Trigonal AlInTe3 from first principles

AlInTe3 was derived from YInSe3 (R3m) by replacing Y by Al, then replacing Se by Te.

Structure relaxed by HSE06+D3 in the program VASP. Relaxed separately: r2SCAN+D3(BJ) (VASP) and the machine-learned potential PET-OMat-S+D3(BJ).

Computing times, on virtual CPUs of a shared AMD EPYC server
Method | k-points | One run
HSE06+D3 (VASP) | 4×4×4 | 5.4 min on 8 CPUs
r2SCAN+D3(BJ) (VASP) | 7×7×7 | 3.7 min on 1 CPU
r2SCAN (VASP) | 7×7×7 | 4.1 min on 1 CPU
TASK (VASP) | 7×7×7 | 14 min on 1 CPU
ωB97X (VASP) | 4×4×4 | 32 min on 8 CPUs
PET-OMat-S+D3(BJ) | n/a | under 1 s on 1 CPU
One run is the wall time to compute the 5-atom cell from scratch, at fixed geometry with those k-points, plus any analysis of its bands, orbitals and charges, which differs between methods. Semilocal runs correct the energies, forces and stresses of HSE06+D3 (VASP) for a coarse k-mesh, and a single run's time leaves them out.

Spin-orbit coupling is left out of the properties listed below, though the crystal holds Te. HSE06+D3 (VASP): In tests on layered crystals, this functional mostly had a layer's own lattice within 1%, but put the layers 2 to 3% too far apart. The HSE06+D3 k-mesh is coarse, which can put its gap about 0.05 eV off.

The crystal is trigonal (R3m). Its primitive cell in extended XYZ format, in Å:
5
Lattice="-4.1685 0 0 2.0842 -3.61 0 2.0842 1.2033 10.4687" pbc="T T T"
Te 0 -2.407 1.62
Te 2.084 -1.203 5.773
Te 0 0 9.136
Al 0 0 0.025
In 0 -2.407 4.361

Property | Method and value
Band gap (eV) | HSE06+D3 gives 1.42, r2SCAN+D3(BJ) gives 1.12
Formation energy (eV/atom) | r2SCAN+D3(BJ) gives −0.420, PET-OMat-S+D3(BJ) gives −0.292
Volume per atom (Å³) | HSE06+D3 gives 31.51, r2SCAN+D3(BJ) gives 31.56, PET-OMat-S+D3(BJ) gives 30.69
Bulk modulus (GPa) | PET-OMat-S+D3(BJ) gives 32
Harmonic-mean electron mass (m_e) | r2SCAN+D3(BJ) gives 0.285
Harmonic-mean hole mass (m_e) | r2SCAN+D3(BJ) gives 0.47

In HSE06+D3 the gap is indirect; the conduction edge is mainly Al s and Te p. In VASP, rev-vdW-DF2 gives a band gap of 0.68 eV (while in Quantum ESPRESSO it gives 0.80 eV). ωB97X typically makes a semiconductor's gap 4.2 eV too wide. The hybrid ωB97X in the program VASP disagrees on the band gap, giving 5.37 eV. LDA in the program VASP disagrees on the band gap, giving 0.47 eV.

At 0 K, PET-OMat-S+D3(BJ) finds no imaginary vibration in a supercell of 80 atoms.